Relaxed structures: MnTi2O4

In MnTi2O4, a fraction x of the Mn atoms was replaced by Fe. Every composition used one cell of 14 atoms with 2 of these sites, and the atoms and the lattice relaxed.

FeTi2O4 (Fd-3m), spin-polarized, relaxed in PBEsol (VASP):
{"group": "Fd-3m", "origin": 2, "cell": {"a": 8.403}, "sites": [["Fe", "8b", 0.125, 0.125, 0.625], ["O", "32e", 0.0085, 0.0085, 0.2415], ["Ti", "16c", 0, 0, 0]]}
